Crystal record: CaCdMgSi2 (I-4m2)

CaCdMgSi2 was built from CaAgZnSi2 (I-4m2) by replacing Zn by Mg, then replacing Ag by Cd.

Our DFT code relaxed the cell in r2SCAN, with our DFT code's soft PAW datasets, plane waves to 500 eV, Gaussian smearing of 0.1 eV. A copy was also relaxed with the hybrid HSE06 (our DFT code), PBEsol (our DFT code) and the machine-learned potential PET-MAD-S 1.6.

Computing times, on virtual CPUs of a shared AMD EPYC server
Method | k-points | One run
r2SCAN (our DFT code) | 9×9×9 | 43 s on 1 CPU
PBEsol (our DFT code) | 9×9×9 | 27 s on 1 CPU
MS-PBEl (VASP) | 9×9×9 | not given
TPSS (VASP) | 9×9×9 | not given
HSE06 (our DFT code) | 7×7×7 | 50 s on 4 CPUs
PET-MAD-S 1.6 | n/a | under 1 s on 1 CPU
One run is the wall time to compute the 5-atom cell from scratch, at fixed geometry with those k-points, plus any analysis of its bands, orbitals and charges, which differs between methods.

HSE06 tends to make a metal's bands too wide and its moments too large, so a GGA is often nearer to measurement. The density of states is a broadened average over interpolated bands, and can be 20% or more from the value at the Fermi level itself.

data_CaCdMgSi2
_symmetry_space_group_name_H-M 'I-4m2'
_symmetry_Int_Tables_number 119
_cell_length_a 4.373
_cell_length_b 4.373
_cell_length_c 11.097
_cell_angle_alpha 90
_cell_angle_beta 90
_cell_angle_gamma 90
loop_
_atom_site_label
_atom_site_fract_x
_atom_site_fract_y
_atom_site_fract_z
Si1 0 0 0.3938
Ca1 0 0 0
Mg1 0.5 0 0.25
Cd1 0 0.5 0.25

Formation energy (eV/atom): r2SCAN gives −0.285, HSE06 gives −0.249, PBEsol gives −0.279, PET-MAD-S 1.6 gives −0.296
Volume per atom (Å³): r2SCAN gives 21.23, HSE06 gives 21.39, PBEsol gives 20.76, PET-MAD-S 1.6 gives 21.00
Bulk modulus (GPa): HSE06 gives 60, PBEsol gives 61, PET-MAD-S 1.6 gives 59
Density of states at E_F (states/eV per atom): r2SCAN gives 0.31, HSE06 gives 0.21, PBEsol gives 0.42
Shear modulus (GPa): HSE06 gives 32, PBEsol gives 14, PET-MAD-S 1.6 gives 34
Highest phonon at Γ (cm⁻¹): r2SCAN gives 427, HSE06 gives 437, PBEsol gives 423, PET-MAD-S 1.6 gives 415

It has no band gap in r2SCAN. It has none in HSE06 either.

At 0 K, r2SCAN finds no imaginary vibration at the zone centre.